Zr4Sn (Imma)

The starting structure is a calculated one from the Alexandria database (agm005545290).

We optimised the atoms and lattice with plane-wave r2SCAN in our DFT code, keeping the symmetry. For comparison we relaxed it with PBEsol (our DFT code), the machine-learned potential PET-OMat-S and the hybrid HSE06 (our DFT code).

Computing times, on virtual CPUs of a shared AMD EPYC server
Method | k-points | One run
r2SCAN (our DFT code) | 7×7×7 | 80 s on 1 CPU
r2SCAN (VASP) | 7×7×7 | not given
PBEsol (our DFT code) | 7×7×7 | 54 s on 1 CPU
TM (VASP) | 7×7×7 | not given
r2SCAN+D3(BJ) (our DFT code) | 7×7×7 | 71 s on 1 CPU
HSE06 (our DFT code) | 7×7×7 | 51 s on 12 CPUs
PET-OMat-S | n/a | under 1 s on 1 CPU
One run is the wall time to compute the 10-atom cell from scratch, at fixed geometry with those k-points, plus any analysis of its bands, orbitals and charges, which differs between methods.

HSE06 tends to make a metal's bands too wide and its moments too large, so a GGA is often nearer to measurement. The density of states is a broadened average over interpolated bands, and can be 20% or more from the value at the Fermi level itself. The k-mesh alone can make changes of about 3% in the density of states, so its trend here is hardly resolved.

Method | Formation energy (eV/atom) | Bulk modulus (GPa) | Density of states within 0.4 eV of E_F (states/eV per atom) | Shear modulus (GPa)
r2SCAN | −0.246 | n/a | 1.07 | n/a
PBEsol | −0.273 | 107 | 1.14 | 35
PET-OMat-S | −0.220 | 93 | n/a | 31
HSE06 | −0.228 | 105 | 0.83 | 45

A sample of this composition has been made, with a cell that fits Pm-3n (quoted by Baykov et al., 2006).

At 0 K, HSE06 finds it unstable, with imaginary vibration at the zone centre (down to 50i cm⁻¹).

The crystal is orthorhombic (Imma). Its primitive cell in fractional coordinates:
a, b, c = 4.936, 6.09, 8.394 Å; α, β, γ = 111.27°, 107.1°, 90°
Zr 0 0.5 0
Zr 0 0 0
Zr 0.5986 0.3486 0.1972
Zr 0.4014 0.6514 0.8028
Zr 0.8021 0.3071 0.6042
Zr 0.1979 0.6929 0.3958
Zr 0.8021 0.7972 0.6042
Zr 0.1979 0.2028 0.3958
Sn 0.3894 0.1394 0.7789
Sn 0.6106 0.8606 0.2211